Cubic ScSn3As4 from first principles

ScSn3As4 was built from ZrAs (Fm-3m) by replacing 75% of the Zr by Sn in an ordered pattern, then replacing Zr by Sc.

Structure relaxed by PBE in the program VASP. Relaxed separately: the machine-learned potential PET-OMat-S.

Computing times, on virtual CPUs of a shared server
Method | k-points | One run
PBE (VASP) | 7×7×7 | 1.7 min on 1 CPU
r2SCAN (VASP) | 7×7×7 | 3 min on 1 CPU
PET-OMat-S | n/a | under 1 s on 1 CPU
One run is the wall time to compute the 8-atom cell from scratch, at fixed geometry with those k-points, plus any analysis of its bands, orbitals and charges, which differs between methods.

The density of states is a broadened average over interpolated bands, and can be 20% or more from the value at the Fermi level itself.

The crystal is cubic (Pm-3m). Its primitive cell in POSCAR format:
ScSn3As4
1.0
0 5.7455 0
0 0 5.7455
5.7455 0 0
As Sn Sc
4 3 1
Direct
0 0 0
0 0.5 0.5
0.5 0 0.5
0.5 0.5 0
0.5 0.5 0.5
0.5 0 0
0 0.5 0
0 0 0.5

Property | Method and value
Formation energy (eV/atom) | PBE gives −0.313, PET-OMat-S gives −0.316
Volume per atom (Å³) | PBE gives 23.71, PET-OMat-S gives 23.82
Bulk modulus (GPa) | PET-OMat-S gives 71
Density of states at E_F (states/eV per atom) | PBE gives 0.28

It has no band gap in PBE.

At 0 K, PET-OMat-S finds no imaginary vibration in a supercell of 64 atoms.